Relaxed structures: Tl3TaS3Se

One point defect at a time was put into Tl3TaS3Se: S vacancy; Tl vacancy. The perfect cell has 32 atoms. Its lattice was held, and the atoms relaxed.

Tl3TaS3Se (R3m), relaxed in r2SCAN:
{"group": "R3m", "cell": {"a": 10.834, "c": 7.027}, "sites": [["S", "9b", 0.2203, 0.4407, 0.4358], ["Se", "3a", 0, 0, 0.3083], ["Ta", "3a", 0, 0, 0.6537], ["Tl", "9b", 0.0238, 0.5119, 0.6835]]}

Tl3TaS3Se (R3m), relaxed in r2SCAN+SOC:
{"group": "R3m", "cell": {"a": 10.819, "c": 6.996}, "sites": [["S", "9b", 0.1071, 0.5535, 0.8965], ["Se", "3a", 0, 0, 0.6926], ["Ta", "3a", 0, 0, 0.3458], ["Tl", "9b", 0.1784, 0.3568, 0.6507]]}

A neutral S vacancy in Tl3TaS3Se (R3m), 32-atom cell, relaxed in r2SCAN:
31
Lattice="-5.4172 9.3829 0 10.8344 0 0 5.4172 -3.1276 -9.3698" pbc="T T T"
Se 10.834 0.113 -9.251
Ta 5.417 3.163 -9.259
S 5.417 -1.178 -7.756
S 1.837 5.063 -7.708
S 8.998 5.063 -7.708
Tl 5.417 6.696 -7.279
Tl 2.444 1.588 -7.141
Tl 8.39 1.588 -7.141
Ta 0 6.102 -6.871
Se 5.417 3.188 -6.819
S 9.011 -1.036 -5.452
S 12.658 -1.036 -5.452
S 10.834 2.14 -5.378
Tl 5.417 0.13 -5.009
Ta 10.834 0.012 -4.599
Tl 3.554 4.74 -4.475
Tl 7.28 4.74 -4.475
Se 0 6.24 -4.448
S 3.538 1.916 -3.126
S 7.297 1.916 -3.126
Tl 0 3.433 -2.523
Tl -2.359 7.733 -2.545
Tl 2.359 7.733 -2.545
Ta 5.417 2.796 -2.254
Se 10.834 -0.016 -2.171
S 0 8.391 -0.759
S -1.825 5.231 -0.716
S 1.825 5.231 -0.716
Tl 5.417 6.712 -0.246
Tl 2.451 1.331 -0.07
Tl 8.383 1.331 -0.07

A neutral S vacancy in Tl3TaS3Se (R3m), 32-atom cell, relaxed in PBEsol:
31
Lattice="-5.3004 9.1806 0 10.6009 0 0 5.3004 -3.0602 -9.2188" pbc="T T T"
Se 10.601 0.083 -9.066
Ta 5.3 3.086 -9.099
S 5.3 -1.114 -7.622
S 1.838 4.938 -7.606
S 8.763 4.938 -7.606
Tl 5.3 6.525 -7.174
Tl 2.407 1.524 -7.027
Tl 8.194 1.524 -7.027
Ta 0 5.963 -6.761
Se 5.3 3.094 -6.662
S 8.783 -1.052 -5.363
S 12.419 -1.052 -5.363
S 10.601 2.12 -5.305
Tl 5.3 0.114 -4.87
Ta 10.601 0.002 -4.513
Tl 3.452 4.736 -4.493
Tl 7.149 4.736 -4.493
Se 0 6.073 -4.339
S 3.452 1.882 -3.063
S 7.149 1.882 -3.063
Tl 0 3.33 -2.473
Tl -2.333 7.554 -2.482
Tl 2.333 7.554 -2.482
Ta 5.3 2.841 -2.238
Se 10.601 -0.01 -2.093
S 0 8.238 -0.763
S -1.815 5.084 -0.711
S 1.815 5.084 -0.711
Tl 5.3 6.548 -0.261
Tl 2.423 1.324 -0.075
Tl 8.178 1.324 -0.075

A neutral S vacancy in Tl3TaS3Se (R3m), 32-atom cell, relaxed in r2SCAN+SOC:
31
Lattice="-5.4096 9.3697 0 10.8192 0 0 5.4096 -3.1232 -9.3286" pbc="T T T"
Se 10.819 0.114 -9.225
Ta 5.41 3.162 -9.217
S 5.41 -1.18 -7.734
S 1.834 5.052 -7.69
S 8.985 5.052 -7.69
Tl 5.41 6.705 -7.226
Tl 2.441 1.605 -7.101
Tl 8.378 1.605 -7.101
Se 5.41 3.188 -6.776
Ta 0 6.09 -6.846
S 8.997 -1.014 -5.444
S 12.641 -1.014 -5.444
S 10.819 2.158 -5.361
Tl 5.41 0.106 -4.997
Ta 10.819 0.03 -4.585
Tl 3.591 4.716 -4.405
Tl 7.228 4.716 -4.405
Se 0 6.243 -4.425
S 3.535 1.894 -3.114
S 7.284 1.894 -3.114
Tl 0 3.439 -2.508
Tl -2.354 7.686 -2.541
Tl 2.354 7.686 -2.541
Ta 5.41 2.797 -2.263
Se 10.819 0 -2.159
S 0 8.378 -0.776
S -1.822 5.218 -0.71
S 1.822 5.218 -0.71
Tl 5.41 6.73 -0.246
Tl 2.448 1.317 -0.065
Tl 8.372 1.317 -0.065

A neutral Tl vacancy in Tl3TaS3Se (R3m), 32-atom cell, relaxed in r2SCAN:
31
Lattice="-5.4172 9.3829 0 10.8344 0 0 5.4172 -3.1276 -9.3698" pbc="T T T"
Ta 5.417 3.003 -9.336
Se 10.834 -0.059 -9.201
S 1.841 5.266 -7.778
S 8.993 5.266 -7.778
S 5.417 -0.938 -7.705
Tl 2.497 1.493 -7.118
Tl 8.337 1.493 -7.118
Tl 5.417 6.479 -7.13
Ta 0 6.303 -6.955
Se 5.417 3.075 -6.886
S 9.018 -0.991 -5.389
S 12.651 -0.991 -5.389
S 10.834 2.185 -5.382
Tl 5.417 0.185 -4.773
Tl 2.733 4.502 -4.692
Tl 8.101 4.502 -4.692
Ta 10.834 0.076 -4.549
Se 0 6.286 -4.514
S 3.602 2.032 -3.113
S 7.232 2.032 -3.113
S 5.417 5.215 -3.105
Tl -2.534 7.62 -2.384
Tl 2.534 7.62 -2.384
Ta 5.417 3.104 -2.282
Se 10.834 -0.043 -2.093
S 0 8.256 -0.771
S -1.874 5.108 -0.731
S 1.874 5.108 -0.731
Tl 2.335 1.651 -0.269
Tl 8.499 1.651 -0.269
Tl 5.417 6.501 -0.067

A neutral Tl vacancy in Tl3TaS3Se (R3m), 32-atom cell, relaxed in PBEsol:
31
Lattice="-5.3004 9.1806 0 10.6009 0 0 5.3004 -3.0602 -9.2188" pbc="T T T"
Ta 5.3 2.943 -9.176
Se 10.601 -0.062 -8.996
S 1.838 5.132 -7.666
S 8.763 5.132 -7.666
S 5.3 -0.886 -7.596
Tl 2.442 1.471 -7.015
Tl 8.159 1.471 -7.015
Tl 5.3 6.337 -7.015
Ta 0 6.161 -6.834
Se 5.3 3.021 -6.732
S 8.795 -0.981 -5.317
S 12.407 -0.981 -5.317
S 10.601 2.18 -5.329
Tl 5.3 0.186 -4.707
Tl 2.695 4.407 -4.644
Tl 7.906 4.407 -4.644
Ta 10.601 0.085 -4.466
Se 0 6.145 -4.399
S 3.495 1.97 -3.069
S 7.105 1.97 -3.069
S 5.3 5.139 -3.07
Tl -2.488 7.459 -2.361
Tl 2.488 7.459 -2.361
Ta 5.3 3.039 -2.225
Se 10.601 -0.051 -2.015
S 0 8.122 -0.767
S -1.874 4.987 -0.723
S 1.874 4.987 -0.723
Tl 2.307 1.59 -0.244
Tl 8.294 1.59 -0.244
Tl 5.3 6.34 -0.078

A neutral Tl vacancy in Tl3TaS3Se (R3m), 32-atom cell, relaxed in r2SCAN+SOC:
31
Lattice="-5.4096 9.3697 0 10.8192 0 0 5.4096 -3.1232 -9.3286" pbc="T T T"
Ta 5.41 2.998 -9.296
Se 10.819 -0.06 -9.154
S 1.84 5.257 -7.754
S 8.979 5.257 -7.754
S 5.41 -0.935 -7.679
Tl 2.492 1.49 -7.077
Tl 8.327 1.49 -7.077
Tl 5.41 6.488 -7.09
Ta 0 6.293 -6.929
Se 5.41 3.073 -6.847
S 9.004 -0.994 -5.374
S 12.635 -0.994 -5.374
S 10.819 2.179 -5.367
Tl 5.41 0.183 -4.745
Tl 2.745 4.504 -4.675
Tl 8.074 4.504 -4.675
Ta 10.819 0.071 -4.531
Se 0 6.272 -4.489
S 3.594 2.034 -3.109
S 7.225 2.034 -3.109
S 5.41 5.214 -3.098
Tl -2.522 7.596 -2.357
Tl 2.522 7.596 -2.357
Ta 5.41 3.104 -2.276
Se 10.819 -0.042 -2.074
S 0 8.245 -0.779
S -1.874 5.099 -0.732
S 1.874 5.099 -0.732
Tl 2.332 1.644 -0.267
Tl 8.487 1.644 -0.267
Tl 5.41 6.503 -0.053
